Crystal record: BiSb3S8 (Cm)

This crystal was built from BiS2 (C2/m) by replacing 75% of the Bi by Sb in an ordered pattern.

Method
Structure relaxed by HSE06+D3 in the program VASP. Relaxed separately: r2SCAN+D3(BJ) (VASP).

Computing times, on virtual CPUs of a shared Intel Xeon server
Method | k-points | One run
HSE06+D3 (VASP) | 3×3×3 | 5.4 min on 16 CPUs
r2SCAN+D3(BJ) (VASP) | 7×7×7 | 4 min on 8 CPUs
One run is the wall time to compute the 12-atom cell from scratch, at fixed geometry with those k-points, plus any analysis of its bands, orbitals and charges, which differs between methods. Semilocal runs correct the energies, forces and stresses of HSE06+D3 (VASP) for a coarse k-mesh, and a single run's time leaves them out.

Spin-orbit coupling is left out of the properties listed below, though the crystal holds Bi and Sb. The formation energy's elemental references include the S8 molecule. HSE06+D3 (VASP): In tests on layered crystals, this functional mostly had a layer's own lattice within 1%, but put the layers 2 to 3% too far apart. The HSE06+D3 k-mesh is coarse, which can put its gap about 0.1 eV off.

Structure
{"space_group": "Cm (No. 8)", "abc_angstrom": [15.352, 3.926, 11.734], "angles": [90, 124.81, 90], "sites": [["S", "2a", 0.8304, 0, 0.146], ["S", "2a", 0.1606, 0, 0.8495], ["S", "2a", 0.7116, 0, 0.3602], ["S", "2a", 0.2904, 0, 0.6459], ["S", "2a", 0.582, 0, 0.5512], ["S", "2a", 0.4207, 0, 0.454], ["S", "2a", 0.5328, 0, 0.9417], ["S", "2a", 0.4706, 0, 0.0573], ["Sb", "2a", 0.8839, 0, 0.5851], ["Sb", "2a", 0.1193, 0, 0.4188], ["Bi", "2a", 0.8102, 0, 0.9144], ["Sb", "2a", 0.1876, 0, 0.076]]}

Stability
Its HSE06+D3 energy of mixing from BiS2 and SbS2 in the C2/m structure is +4 meV/atom.

Properties
Property | Method and value
Band gap (eV) | HSE06+D3 gives 1.73, r2SCAN+D3(BJ) gives 1.32
Formation energy (eV/atom) | r2SCAN+D3(BJ) gives −0.348
Volume per atom (Å³) | HSE06+D3 gives 24.20, r2SCAN+D3(BJ) gives 23.82
Harmonic-mean electron mass (m_e) | r2SCAN+D3(BJ) gives 0.357

In HSE06+D3 the gap is indirect.